Cs2Rb2HgBi2 (R-3m)

The starting structure is a calculated one from the Open Quantum Materials Database.

Structure relaxed by HSE06 in our DFT code. Relaxed separately: r2SCAN (our DFT code), the machine-learned potential PET-OMAD-S and PBEsol (our DFT code).

Computing times, on virtual CPUs of a shared AMD EPYC server
Method | k-points | One run
HSE06 (our DFT code) | 5×5×5 | 68 s on 6 CPUs
HSE06 (VASP) | 2×2×2 | not given
PBEsol (our DFT code) | 5×5×5 | 42 s on 1 CPU
r2SCAN (our DFT code) | 5×5×5 | 70 s on 1 CPU
SCAN+rVV10 (VASP) | 5×5×5 | not given
DD-PBE0 (VASP) | 3×3×3 | not given
G0W0@r2SCAN (VASP) | 2×2×2 | not given
evGW0@r2SCAN (VASP) | 2×2×2 | not given
PET-OMAD-S | n/a | under 1 s on 1 CPU
One run is the wall time to compute the 7-atom cell from scratch, at fixed geometry with those k-points, plus any analysis of its bands, orbitals and charges, which differs between methods. One run of DD-PBE0 (VASP) leaves out the run for its permittivity. Semilocal runs correct the energies, forces and stresses of HSE06 (VASP) for a coarse k-mesh, and a single run's time leaves them out.

Formation energy (eV/atom): HSE06 gives −0.463, r2SCAN gives −0.521, PET-OMAD-S gives −0.405, PBEsol gives −0.399
Bulk modulus (GPa): PET-OMAD-S gives 9, PBEsol gives 10
Shear modulus (GPa): PET-OMAD-S gives 4, PBEsol gives 4

mBJ in the program VASP has no result, as it failed a test of convergence.

At 0 K, PBEsol finds no imaginary vibration at the zone centre.

The crystal is trigonal (R-3m). Its primitive cell in JSON:
{"lattice_angstrom": [[-6.4908, 0.0, 0.0], [3.2454, -5.6212, 0.0], [3.2454, 1.8737, 10.7628]], "species": ["Rb", "Rb", "Cs", "Cs", "Hg", "Bi", "Bi"], "fractional": [[0.7639, 0.382, 0.1459], [0.2361, 0.618, 0.8541], [0.4137, 0.2068, 0.6205], [0.5863, 0.7932, 0.3795], [0.0, 0.0, 0.0], [0.1705, 0.0853, 0.2558], [0.8295, 0.9147, 0.7442]]}